Relaxed structures: In2GaPAs2

Films of In2GaPAs2 with (11-20) faces were cut to different thicknesses. Each has the bulk's composition, and bare surfaces. Indices refer to the conventional cell of the ordered crystal (P3m1). The in-plane lattice was held at the bulk's, and all atoms relaxed.

In2GaPAs2 (P3m1), relaxed in PBEsol (VASP):
{"group": "P3m1", "cell": {"a": 4.156, "c": 10.207}, "sites": [["As", "1b", "1/3", "2/3", 0.6562], ["As", "1c", "2/3", "1/3", 0.3425], ["Ga", "1b", "1/3", "2/3", 0.4164], ["In", "1a", 0, 0, 0.7512], ["In", "1c", "2/3", "1/3", 0.0838], ["P", "1a", 0, 0, 0]]}

The (11-20) surface of In2GaPAs2 (P3m1), 4.2 Å film, relaxed in PBEsol (VASP):
12
Lattice="10.2072 0 0 0 7.1985 0 0 0 15.078" pbc="T T F"
As 3.628 1.329 6.128
P 0.158 3.81 6.27
As 6.809 6.197 6.348
Ga 5.786 1.045 7.216
In 2.467 3.407 7.209
In 9.222 5.807 7.292
In 9.222 2.208 7.786
Ga 5.786 4.644 7.862
In 2.467 7.006 7.869
As 6.809 2.598 8.73
P 0.158 0.211 8.808
As 3.628 4.928 8.95

The (11-20) surface of In2GaPAs2 (P3m1), 6.2 Å film, relaxed in PBEsol (VASP):
18
Lattice="10.2072 0 0 0 7.1985 0 0 0 17.1561" pbc="T T F"
As 3.516 1.124 6.159
P 10.182 3.579 6.272
As 6.678 6.026 6.357
In 2.433 3.412 6.793
In 9.24 5.83 6.877
Ga 5.803 1.031 6.962
P 0.163 0.178 8.578
In 2.742 0.23 8.578
As 6.816 2.601 8.578
In 9.496 2.6 8.578
As 3.611 4.941 8.578
Ga 6.092 5.032 8.578
Ga 5.803 1.031 10.194
In 9.24 5.83 10.279
In 2.433 3.412 10.363
As 6.678 6.026 10.8
P 10.182 3.579 10.884
As 3.516 1.124 10.997

The (11-20) surface of In2GaPAs2 (P3m1), 8.3 Å film, relaxed in PBEsol (VASP):
24
Lattice="10.2072 0 0 0 7.1985 0 0 0 19.2341" pbc="T T F"
As 3.543 1.151 6.091
P 10.195 3.589 6.249
As 6.657 6.015 6.39
In 2.417 3.364 6.897
In 9.184 5.763 7.022
Ga 5.767 0.996 7.068
In 2.649 0.126 8.367
In 9.45 2.512 8.438
Ga 6.019 4.929 8.513
P 0.106 0.116 8.644
As 6.795 2.54 8.653
As 3.564 4.89 8.652
As 3.564 1.291 10.582
P 0.106 3.716 10.59
As 6.795 6.14 10.581
Ga 6.019 1.33 10.721
In 9.45 6.111 10.796
In 2.649 3.726 10.867
In 9.184 2.163 12.212
Ga 5.767 4.596 12.166
In 2.417 6.963 12.337
As 6.657 2.416 12.844
P 10.195 7.189 12.985
As 3.543 4.75 13.143
